Relaxed structures: GeI2

In a sheet of GeI2, every Ge atom was replaced by Cd or Sn. Each began in the structure of GeI2, and the atoms and the in-plane lattice relaxed within its symmetry.

A sheet of SnI2, relaxed in PBE (VASP):
3
Lattice="4.5772 0 0 -2.2886 3.964 0 0 0 16.6963" pbc="T T F"
I 0 2.643 6.504
Sn 0 0 8.348
I 2.289 1.321 10.193

A sheet of SnI2, held on the lattice of GeI2, relaxed in PBE (VASP):
3
Lattice="4.2986 0 0 -2.1493 3.7227 0 0 0 16.5413" pbc="T T F"
I 0 2.482 6.279
Sn 0 0 8.271
I 2.149 1.241 10.263
